Relaxed structures: LiC

The crystal structure of LiC was changed from Immm to WC type, rocksalt, wurtzite or NiAs type. The composition was held, and the atoms and the lattice relaxed within each structure's symmetry.

LiC (P-6m2), unstable to distortion according to a learned potential, relaxed in PBEsol (VASP) (doubtful):
{"group": "P-6m2", "cell": {"a": 2.283, "c": 3.405}, "sites": [["C", "1d", "1/3", "2/3", 0.5], ["Li", "1a", 0, 0, 0]]}
